Relaxed structures: ZnGa2SiP4

In ZnGa2SiP4, every Ga atom was replaced by Al, In or Tl. Each began in the structure of ZnGa2SiP4, and the atoms and the lattice relaxed within its symmetry.

ZnGa2SiP4 (I-42m), relaxed in rev-vdW-DF2 (VASP):
{"group": "I-42m", "cell": {"a": 5.436, "c": 10.721}, "sites": [["Ga", "4d", 0, 0.5, 0.25], ["P", "8i", 0.2417, 0.2417, 0.6214], ["Si", "2b", 0, 0, 0.5], ["Zn", "2a", 0, 0, 0]]}

ZnGa2SiP4 (I-42m), relaxed in r2SCAN+SOC (our DFT code):
{"group": "I-42m", "cell": {"a": 5.416, "c": 10.679}, "sites": [["Ga", "4d", 0, 0.5, 0.25], ["P", "8i", 0.2415, 0.2415, 0.6215], ["Si", "2b", 0, 0, 0.5], ["Zn", "2a", 0, 0, 0]]}

ZnGa2SiP4 (I-42m), relaxed in B3LYP+SOC (our DFT code):
{"group": "I-42m", "cell": {"a": 5.498, "c": 10.825}, "sites": [["Ga", "4d", 0, 0.5, 0.25], ["P", "8i", 0.2395, 0.2395, 0.6216], ["Si", "2b", 0, 0, 0.5], ["Zn", "2a", 0, 0, 0]]}

ZnGa2SiP4 (I-42m), relaxed in WC (SIESTA):
{"group": "I-42m", "cell": {"a": 5.422, "c": 10.709}, "sites": [["Ga", "4d", 0, 0.5, 0.25], ["P", "8i", 0.2425, 0.2425, 0.6213], ["Si", "2b", 0, 0, 0.5], ["Zn", "2a", 0, 0, 0]]}

ZnAl2SiP4 (I-42m), relaxed in HSE06 (our DFT code):
{"group": "I-42m", "cell": {"a": 5.443, "c": 10.703}, "sites": [["Al", "4d", 0, 0.5, 0.25], ["P", "8i", 0.2387, 0.2387, 0.6222], ["Si", "2b", 0, 0, 0.5], ["Zn", "2a", 0, 0, 0]]}

ZnAl2SiP4 (I-42m), relaxed in PBEsol (our DFT code):
{"group": "I-42m", "cell": {"a": 5.414, "c": 10.693}, "sites": [["Al", "4d", 0, 0.5, 0.25], ["P", "8i", 0.2413, 0.2413, 0.6212], ["Si", "2b", 0, 0, 0.5], ["Zn", "2a", 0, 0, 0]]}

ZnAl2SiP4 (I-42m), relaxed in r2SCAN (our DFT code):
{"group": "I-42m", "cell": {"a": 5.432, "c": 10.708}, "sites": [["Al", "4d", 0, 0.5, 0.25], ["P", "8i", 0.2401, 0.2401, 0.6217], ["Si", "2b", 0, 0, 0.5], ["Zn", "2a", 0, 0, 0]]}

ZnAl2SiP4 (I-42m), relaxed in r2SCAN+SOC (our DFT code):
{"group": "I-42m", "cell": {"a": 5.432, "c": 10.708}, "sites": [["Al", "4d", 0, 0.5, 0.25], ["P", "8i", 0.2401, 0.2401, 0.6217], ["Si", "2b", 0, 0, 0.5], ["Zn", "2a", 0, 0, 0]]}

ZnAl2SiP4 (I-42m), relaxed in B3LYP+SOC (our DFT code):
{"group": "I-42m", "cell": {"a": 5.494, "c": 10.804}, "sites": [["Al", "4d", 0, 0.5, 0.25], ["P", "8i", 0.2383, 0.2383, 0.6228], ["Si", "2b", 0, 0, 0.5], ["Zn", "2a", 0, 0, 0]]}

ZnIn2SiP4 (I-42m), relaxed in HSE06 (our DFT code):
{"group": "I-42m", "cell": {"a": 5.646, "c": 11.172}, "sites": [["In", "4d", 0, 0.5, 0.25], ["P", "8i", 0.2375, 0.2375, 0.6112], ["Si", "2b", 0, 0, 0.5], ["Zn", "2a", 0, 0, 0]]}

ZnIn2SiP4 (I-42m), relaxed in PBEsol (our DFT code):
{"group": "I-42m", "cell": {"a": 5.603, "c": 11.148}, "sites": [["In", "4d", 0, 0.5, 0.25], ["P", "8i", 0.2404, 0.2404, 0.6104], ["Si", "2b", 0, 0, 0.5], ["Zn", "2a", 0, 0, 0]]}

ZnIn2SiP4 (I-42m), relaxed in r2SCAN (our DFT code):
{"group": "I-42m", "cell": {"a": 5.63, "c": 11.194}, "sites": [["In", "4d", 0, 0.5, 0.25], ["P", "8i", 0.2389, 0.2389, 0.6106], ["Si", "2b", 0, 0, 0.5], ["Zn", "2a", 0, 0, 0]]}

ZnIn2SiP4 (I-42m), relaxed in r2SCAN+SOC (our DFT code):
{"group": "I-42m", "cell": {"a": 5.629, "c": 11.191}, "sites": [["In", "4d", 0, 0.5, 0.25], ["P", "8i", 0.2389, 0.2389, 0.6106], ["Si", "2b", 0, 0, 0.5], ["Zn", "2a", 0, 0, 0]]}

ZnIn2SiP4 (I-42m), relaxed in B3LYP+SOC (our DFT code):
{"group": "I-42m", "cell": {"a": 5.717, "c": 11.325}, "sites": [["In", "4d", 0, 0.5, 0.25], ["P", "8i", 0.2368, 0.2368, 0.6115], ["Si", "2b", 0, 0, 0.5], ["Zn", "2a", 0, 0, 0]]}

ZnTl2SiP4 (I-42m), relaxed in PBEsol (our DFT code):
{"group": "I-42m", "cell": {"a": 5.646, "c": 11.314}, "sites": [["P", "8i", 0.2405, 0.2405, 0.607], ["Si", "2b", 0, 0, 0.5], ["Tl", "4d", 0, 0.5, 0.25], ["Zn", "2a", 0, 0, 0]]}

ZnTl2SiP4 (I-42m), relaxed in r2SCAN (our DFT code):
{"group": "I-42m", "cell": {"a": 5.674, "c": 11.372}, "sites": [["P", "8i", 0.239, 0.239, 0.607], ["Si", "2b", 0, 0, 0.5], ["Tl", "4d", 0, 0.5, 0.25], ["Zn", "2a", 0, 0, 0]]}

ZnTl2SiP4 (I-42m), relaxed in rev-vdW-DF2 (VASP):
{"group": "I-42m", "cell": {"a": 5.694, "c": 11.433}, "sites": [["P", "8i", 0.2394, 0.2394, 0.6067], ["Si", "2b", 0, 0, 0.5], ["Tl", "4d", 0, 0.5, 0.25], ["Zn", "2a", 0, 0, 0]]}

ZnTl2SiP4 (I-42m), relaxed in r2SCAN+SOC (our DFT code):
{"group": "I-42m", "cell": {"a": 5.665, "c": 11.329}, "sites": [["P", "8i", 0.2393, 0.2393, 0.6076], ["Si", "2b", 0, 0, 0.5], ["Tl", "4d", 0, 0.5, 0.25], ["Zn", "2a", 0, 0, 0]]}

ZnTl2SiP4 (I-42m), relaxed in B3LYP+SOC (our DFT code):
{"group": "I-42m", "cell": {"a": 5.762, "c": 11.484}, "sites": [["P", "8i", 0.2369, 0.2369, 0.6083], ["Si", "2b", 0, 0, 0.5], ["Tl", "4d", 0, 0.5, 0.25], ["Zn", "2a", 0, 0, 0]]}

ZnTl2SiP4 (I-42m), relaxed in WC (SIESTA):
{"group": "I-42m", "cell": {"a": 5.683, "c": 11.369}, "sites": [["P", "8i", 0.2404, 0.2404, 0.607], ["Si", "2b", 0, 0, 0.5], ["Tl", "4d", 0, 0.5, 0.25], ["Zn", "2a", 0, 0, 0]]}

ZnAl2SiP4 (I-42m), held on the lattice of ZnGa2SiP4, relaxed in HSE06 (our DFT code):
{"group": "I-42m", "cell": {"a": 5.436, "c": 10.692}, "sites": [["Al", "4d", 0, 0.5, 0.25], ["P", "8i", 0.2388, 0.2388, 0.6221], ["Si", "2b", 0, 0, 0.5], ["Zn", "2a", 0, 0, 0]]}

ZnAl2SiP4 (I-42m), held on the lattice of ZnGa2SiP4, relaxed in PBEsol (our DFT code):
{"group": "I-42m", "cell": {"a": 5.397, "c": 10.655}, "sites": [["Al", "4d", 0, 0.5, 0.25], ["P", "8i", 0.2414, 0.2414, 0.6212], ["Si", "2b", 0, 0, 0.5], ["Zn", "2a", 0, 0, 0]]}

ZnAl2SiP4 (I-42m), held on the lattice of ZnGa2SiP4, relaxed in r2SCAN (our DFT code):
{"group": "I-42m", "cell": {"a": 5.416, "c": 10.679}, "sites": [["Al", "4d", 0, 0.5, 0.25], ["P", "8i", 0.2403, 0.2403, 0.6217], ["Si", "2b", 0, 0, 0.5], ["Zn", "2a", 0, 0, 0]]}

ZnAl2SiP4 (I-42m), held on the lattice of ZnGa2SiP4, relaxed in r2SCAN+SOC (our DFT code):
{"group": "I-42m", "cell": {"a": 5.416, "c": 10.679}, "sites": [["Al", "4d", 0, 0.5, 0.25], ["P", "8i", 0.2403, 0.2403, 0.6217], ["Si", "2b", 0, 0, 0.5], ["Zn", "2a", 0, 0, 0]]}

ZnAl2SiP4 (I-42m), held on the lattice of ZnGa2SiP4, relaxed in B3LYP+SOC (our DFT code):
{"group": "I-42m", "cell": {"a": 5.498, "c": 10.825}, "sites": [["Al", "4d", 0, 0.5, 0.25], ["P", "8i", 0.2383, 0.2383, 0.6228], ["Si", "2b", 0, 0, 0.5], ["Zn", "2a", 0, 0, 0]]}
